Relaxed structures: TaW3C2

Hydrostatic pressure was applied to TaW3C2. The atoms and the lattice relaxed at each pressure.

TaW3C2 (P63/mmc), at 4 GPa, relaxed in PBEsol (GPAW):
{"group": "P6_3/mmc", "cell": {"a": 2.99, "c": 19.485}, "sites": [["C", "4f", "1/3", "2/3", 0.0672], ["Ta", "2b", 0, 0, 0.25], ["W", "2a", 0, 0, 0], ["W", "4f", "1/3", "2/3", 0.6275]]}

TaW3C2 (P63/mmc), at 8 GPa, relaxed in PBEsol (GPAW):
{"group": "P6_3/mmc", "cell": {"a": 2.978, "c": 19.405}, "sites": [["C", "4f", "1/3", "2/3", 0.0673], ["Ta", "2b", 0, 0, 0.25], ["W", "2a", 0, 0, 0], ["W", "4f", "1/3", "2/3", 0.6279]]}

TaW3C2 (P63/mmc), at 12 GPa, relaxed in PBEsol (GPAW):
{"group": "P6_3/mmc", "cell": {"a": 2.967, "c": 19.327}, "sites": [["C", "4f", "1/3", "2/3", 0.0674], ["Ta", "2b", 0, 0, 0.25], ["W", "2a", 0, 0, 0], ["W", "4f", "1/3", "2/3", 0.6283]]}
